Tetragonal ZrTi2PdO from first principles

The starting structure is a calculated one, made by putting other elements into a structure from the Materials Project or the Crystallography Open Database and relaxing it with the learned potential PET-OMat.

Method
Structure relaxed by r2SCAN in our DFT code. Relaxed separately: PBEsol (our DFT code).

Computing times, on virtual CPUs of a shared AMD EPYC server
Method | k-points | One run
r2SCAN (our DFT code) | 8×8×8 | 69 s on 1 CPU
PBEsol (our DFT code) | 8×8×8 | 43 s on 1 CPU
OFR2 (VASP) | 8×8×8 | not given
LAK (VASP) | 8×8×8 | not given
HSE06 (our DFT code) | 8×8×8 | 49 s on 12 CPUs
HISS (our DFT code) | 8×8×8 | 48 s on 12 CPUs
PBEsol+DMFT (w2dynamics) | 8×8×8 | not given
One run is the wall time to compute the 10-atom cell from scratch, at fixed geometry with those k-points, plus any analysis of its bands, orbitals and charges, which differs between methods. DMFT's k-points and times are for primitive cells, which can have fewer atoms, and one run covers its bands and all the iterations of its loop.

The resistivity is only the part that phonons cause in a perfect, ordered crystal, by the Boltzmann equation with harmonic phonons and no thermal expansion. In tests, half of 74 compounds measured 1.1 to 2 times r2SCAN's value, or 1.2 to 2.1 times PBEsol's, in part from their defects. A quarter measured more, carbides often several times as much, and a few about a third less than was computed. Oxides are less sure: in IrO₂, both functionals give only about a quarter of a clean crystal's value. With a mean free path under about 3 nm a real metal's resistivity begins to saturate. That is left out, and may be why PBEsol puts titanium's and vanadium's about 25% high. Vanadium's is 60% high in r2SCAN, which makes its coupling too strong. The mean over directions is the inverse of the mean conductivity, and is near a polycrystal's value.

Properties
Method | Formation energy (eV/atom) | Volume per atom (Å³) | Resistivity from phonons at 300 K (mean over directions), in μΩ cm | Bulk modulus (GPa)
r2SCAN | −1.454 | 14.67 | 64.8 | n/a
PBEsol | −1.435 | 14.32 | 55.7 | 182

It has no band gap in r2SCAN, and the states at the Fermi level are mainly Ti d and Zr d. It has none in HSE06 or HISS either. Dynamical mean-field theory (PBEsol+DMFT in w2dynamics; U = 5.2 eV and J = 0.7 eV on Pd d; U = 4.6 eV and J = 0.57 eV on Ti d; a static U of 8 eV on O p) describes the paramagnet at 600 K. Such results depend on U and J, and some true Mott insulators stay metals. The paramagnet is a Fermi liquid. It has a mass enhancement of 1.3 and no large unscreened d moment.

Stability
At 0 K, r2SCAN finds no imaginary vibration in a supercell of 80 atoms, though the machine-learned potential SevenNet-l3i5 finds a vibration that is very soft or unstable.

Structure
The crystal is tetragonal (I4/mcm). Its primitive cell in extended XYZ format, in Å:
10
Lattice="-2.813 2.813 4.6337 2.813 -2.813 4.6337 2.813 2.813 -4.6337" pbc="T T T"
O 0 0 0
O 0 0 4.634
Ti 1.035 3.848 0
Ti 1.778 -1.035 4.634
Ti 1.778 1.035 0
Ti 1.035 1.778 4.634
Zr 0 0 2.317
Zr 0 0 6.951
Pd 0 2.813 2.317
Pd 2.813 0 2.317